Relaxed structures: In4P2AsSb

In In4P2AsSb, every In atom was replaced by Al or Ga. Each began in the structure of In4P2AsSb, and the atoms and the lattice relaxed within its symmetry.

Ga4P2AsSb (P-42m), held on the lattice of In4P2AsSb, relaxed in PBE (VASP):
{"group": "P-42m", "cell": {"a": 6.181, "c": 6.203}, "sites": [["As", "1d", 0.5, 0.5, 0], ["Ga", "4n", 0.2567, 0.2567, 0.2656], ["P", "2f", 0, 0.5, 0.5], ["Sb", "1a", 0, 0, 0]]}
